Ti2PSn (P63/mmc)

Ti2PSn was modelled from Ti2BSn (P63/mmc; itself made from Nb2CSn by substitution) by replacing B by P.

Quantum ESPRESSO relaxed the cell in PBEsol, with GBRV 1.5 ultrasoft PBEsol pseudopotentials, cutoffs of 60 Ry for the orbitals and 480 Ry for the density, and Gaussian smearing of 0.1 eV. A copy was also relaxed with the machine-learned potential PET-OMat-S.

Computing times, on virtual CPUs of a shared server
Method | k-points | One run
PBEsol (Quantum ESPRESSO) | 14×14×3 | 2.6 min on 8 CPUs
rSCAN (VASP) | 14×14×3 | not given
PET-OMat-S | n/a | under 1 s on 1 CPU
One run is the wall time to compute the 8-atom cell from scratch, at fixed geometry with those k-points, plus any analysis of its bands, orbitals and charges, which differs between methods.

The density of states is a broadened average over interpolated bands, and can be 20% or more from the value at the Fermi level itself. The formation energy's elemental references include orthorhombic P.

The crystal is hexagonal (P63/mmc). Its primitive cell in JSON:
{"lattice_angstrom": [[3.4435, 0.0, 0.0], [-1.7218, 2.9822, 0.0], [0.0, 0.0, 13.6265]], "species": ["P", "P", "Ti", "Ti", "Ti", "Ti", "Sn", "Sn"], "fractional": [[0.0, 0.0, 0.0], [0.0, 0.0, 0.5], [0.3333, 0.6667, 0.0964], [0.3333, 0.6667, 0.4036], [0.6667, 0.3333, 0.5964], [0.6667, 0.3333, 0.9036], [0.3333, 0.6667, 0.75], [0.6667, 0.3333, 0.25]]}

Property | Method and value
Formation energy (eV/atom) | PBEsol gives −0.880, PET-OMat-S gives −0.819
Volume per atom (Å³) | PBEsol gives 17.49, PET-OMat-S gives 18.13
Bulk modulus (GPa) | PET-OMat-S gives 105
Density of states at E_F (states/eV per atom) | PBEsol gives 0.79

It has no band gap in PBEsol, and the states at the Fermi level are mainly Ti d.

At 0 K, PET-OMat-S finds no imaginary vibration in a supercell of 32 atoms.